Relaxed structures: Ta3NbC2N2

In Ta3NbC2N2, every Ta atom was replaced by Ti, V or W. Each began in the structure of Ta3NbC2N2, and the atoms and the lattice relaxed within its symmetry.

Ta3NbC2N2 (Pmm2), relaxed in rVV10 (VASP):
{"group": "Pmm2", "cell": {"a": 2.915, "b": 3.034, "c": 10.48}, "sites": [["C", "1a", 0, 0, 0.1665], ["C", "1b", 0, 0.5, 0.912], ["N", "1a", 0, 0, 0.6641], ["N", "1b", 0, 0.5, 0.4245], ["Nb", "1d", 0.5, 0.5, 0.2505], ["Ta", "1c", 0.5, 0, 0.5016], ["Ta", "1c", 0.5, 0, 0.9982], ["Ta", "1d", 0.5, 0.5, 0.7493]]}

Ti3NbC2N2 (Pmm2), spin-polarized, relaxed in PBEsol (our DFT code):
{"group": "Pmm2", "cell": {"a": 2.727, "b": 2.949, "c": 10.224}, "sites": [["C", "1a", 0, 0, 0.1663], ["C", "1b", 0, 0.5, 0.9091], ["N", "1a", 0, 0, 0.6643], ["N", "1b", 0, 0.5, 0.4254], ["Nb", "1d", 0.5, 0.5, 0.2563], ["Ti", "1c", 0.5, 0, 0.5019], ["Ti", "1c", 0.5, 0, 0.9979], ["Ti", "1d", 0.5, 0.5, 0.7455]]}

Ti3NbC2N2 (Pmm2), spin-polarized, relaxed in rVV10 (VASP):
{"group": "Pmm2", "cell": {"a": 2.774, "b": 3.003, "c": 10.415}, "sites": [["C", "1a", 0, 0, 0.1642], ["C", "1b", 0, 0.5, 0.9089], ["N", "1a", 0, 0, 0.6652], ["N", "1b", 0, 0.5, 0.4269], ["Nb", "1d", 0.5, 0.5, 0.256], ["Ti", "1c", 0.5, 0, 0.5025], ["Ti", "1c", 0.5, 0, 0.9974], ["Ti", "1d", 0.5, 0.5, 0.7455]]}

V3NbC2N2 (Pmm2), spin-polarized, relaxed in r2SCAN (our DFT code):
{"group": "Pmm2", "cell": {"a": 2.703, "b": 2.85, "c": 9.856}, "sites": [["C", "1a", 0, 0, 0.1552], ["C", "1b", 0, 0.5, 0.91], ["N", "1a", 0, 0, 0.6681], ["N", "1b", 0, 0.5, 0.4309], ["Nb", "1d", 0.5, 0.5, 0.2542], ["V", "1c", 0.5, 0, 0.5099], ["V", "1c", 0.5, 0, 0.9918], ["V", "1d", 0.5, 0.5, 0.7465]]}

V3NbC2N2 (Pmm2), spin-polarized, relaxed in PBEsol (our DFT code):
{"group": "Pmm2", "cell": {"a": 2.689, "b": 2.824, "c": 9.771}, "sites": [["C", "1a", 0, 0, 0.1538], ["C", "1b", 0, 0.5, 0.9104], ["N", "1a", 0, 0, 0.669], ["N", "1b", 0, 0.5, 0.4318], ["Nb", "1d", 0.5, 0.5, 0.2543], ["V", "1c", 0.5, 0, 0.5108], ["V", "1c", 0.5, 0, 0.9896], ["V", "1d", 0.5, 0.5, 0.7471]]}

V3NbC2N2 (Pmm2), spin-polarized, relaxed in rVV10 (VASP):
{"group": "Pmm2", "cell": {"a": 2.739, "b": 2.882, "c": 9.965}, "sites": [["C", "1a", 0, 0, 0.1531], ["C", "1b", 0, 0.5, 0.9105], ["N", "1a", 0, 0, 0.6692], ["N", "1b", 0, 0.5, 0.4321], ["Nb", "1d", 0.5, 0.5, 0.2538], ["V", "1c", 0.5, 0, 0.5112], ["V", "1c", 0.5, 0, 0.9891], ["V", "1d", 0.5, 0.5, 0.7477]]}

W3NbC2N2 (Pmm2), relaxed in r2SCAN (our DFT code):
{"group": "Pmm2", "cell": {"a": 2.847, "b": 2.923, "c": 10.087}, "sites": [["C", "1a", 0, 0, 0.1596], ["C", "1b", 0, 0.5, 0.9125], ["N", "1a", 0, 0, 0.6688], ["N", "1b", 0, 0.5, 0.4244], ["Nb", "1d", 0.5, 0.5, 0.2495], ["W", "1c", 0.5, 0, 0.5047], ["W", "1c", 0.5, 0, 0.9965], ["W", "1d", 0.5, 0.5, 0.7507]]}

W3NbC2N2 (Pmm2), relaxed in PBEsol (our DFT code):
{"group": "Pmm2", "cell": {"a": 2.836, "b": 2.907, "c": 10.038}, "sites": [["C", "1a", 0, 0, 0.1598], ["C", "1b", 0, 0.5, 0.913], ["N", "1a", 0, 0, 0.6688], ["N", "1b", 0, 0.5, 0.4238], ["Nb", "1d", 0.5, 0.5, 0.2498], ["W", "1c", 0.5, 0, 0.5045], ["W", "1c", 0.5, 0, 0.9967], ["W", "1d", 0.5, 0.5, 0.7504]]}

W3NbC2N2 (Pmm2), relaxed in rVV10 (VASP):
{"group": "Pmm2", "cell": {"a": 2.886, "b": 2.96, "c": 10.215}, "sites": [["C", "1a", 0, 0, 0.1586], ["C", "1b", 0, 0.5, 0.9127], ["N", "1a", 0, 0, 0.6691], ["N", "1b", 0, 0.5, 0.4247], ["Nb", "1d", 0.5, 0.5, 0.2489], ["W", "1c", 0.5, 0, 0.505], ["W", "1c", 0.5, 0, 0.9963], ["W", "1d", 0.5, 0.5, 0.7514]]}

W3NbC2N2 (Pmm2), held on the lattice of Ta3NbC2N2, relaxed in r2SCAN (our DFT code):
{"group": "Pmm2", "cell": {"a": 2.872, "b": 2.996, "c": 10.348}, "sites": [["C", "1a", 0, 0, 0.1586], ["C", "1b", 0, 0.5, 0.9121], ["N", "1a", 0, 0, 0.6693], ["N", "1b", 0, 0.5, 0.4251], ["Nb", "1d", 0.5, 0.5, 0.2486], ["W", "1c", 0.5, 0, 0.5054], ["W", "1c", 0.5, 0, 0.9961], ["W", "1d", 0.5, 0.5, 0.7515]]}

W3NbC2N2 (Pmm2), held on the lattice of Ta3NbC2N2, relaxed in PBEsol (our DFT code):
{"group": "Pmm2", "cell": {"a": 2.861, "b": 2.979, "c": 10.282}, "sites": [["C", "1a", 0, 0, 0.1588], ["C", "1b", 0, 0.5, 0.9126], ["N", "1a", 0, 0, 0.6691], ["N", "1b", 0, 0.5, 0.4244], ["Nb", "1d", 0.5, 0.5, 0.249], ["W", "1c", 0.5, 0, 0.5052], ["W", "1c", 0.5, 0, 0.9963], ["W", "1d", 0.5, 0.5, 0.7511]]}

W3NbC2N2 (Pmm2), held on the lattice of Ta3NbC2N2, relaxed in rVV10 (VASP):
{"group": "Pmm2", "cell": {"a": 2.915, "b": 3.034, "c": 10.48}, "sites": [["C", "1a", 0, 0, 0.1575], ["C", "1b", 0, 0.5, 0.9123], ["N", "1a", 0, 0, 0.6695], ["N", "1b", 0, 0.5, 0.4254], ["Nb", "1d", 0.5, 0.5, 0.248], ["W", "1c", 0.5, 0, 0.5058], ["W", "1c", 0.5, 0, 0.9959], ["W", "1d", 0.5, 0.5, 0.7523]]}
